Computed properties of SrPb4Se4S (Immm)

This crystal was built from SrPb4Se5 (Immm) by replacing 20% of the Se by S in an ordered pattern.

Structure relaxed by HSE06 in the program VASP. Relaxed separately: r2SCAN (VASP), the machine-learned potential PET-OMat-S and PBEsol (GPAW).

Computing times, on virtual CPUs of a shared AMD EPYC server
Method | k-points | One run
HSE06 (VASP) | 3×3×3 | not given
PBEsol (GPAW) | 6×6×6 | 9.2 min on 8 CPUs
r2SCAN (VASP) | 6×6×6 | not given
PET-OMat-S | n/a | under 1 s on 1 CPU
One run is the wall time to compute the 10-atom cell from scratch, at fixed geometry with those k-points, plus any analysis of its bands, orbitals and charges, which differs between methods. Semilocal runs correct the energies, forces and stresses of HSE06 (VASP) for a coarse k-mesh, and a single run's time leaves them out.

Spin-orbit coupling is left out of the properties listed below, though the crystal holds Pb. The formation energy's elemental references include the S8 molecule. The HSE06 k-mesh is coarse, which can put its gap about 0.1 eV off.

Orthorhombic, Immm (No. 71), with a = 4.352 Å, b = 6.139 Å, c = 21.774 Å
S 2d (0, 1/2, 0)
Se 4j (1/2, 0, 0.1008), 4j (0, 1/2, 0.1978)
Sr 2a (0, 0, 0)
Pb 4i (0, 0, 0.2017), 4i (0, 0, 0.4035)

Sr has 2 S at 3.07 and 4 Se at 3.09 Å.

Property | HSE06 | r2SCAN | PET-OMat-S | PBEsol
Band gap (eV) | 1.39 | 1.24 | n/a | 0.72
Formation energy (eV/atom) | −0.933 | −1.019 | −0.864 | −0.844
Volume per atom (Å³) | 29.09 | 29.23 | 29.72 | 28.10
Bulk modulus (GPa) | n/a | n/a | 46 | n/a
Harmonic-mean hole mass (m_e) | n/a | 0.20 | n/a | n/a

In HSE06 the gap is nearly direct.

At 0 K, PET-OMat-S finds no imaginary vibration in a supercell of 80 atoms.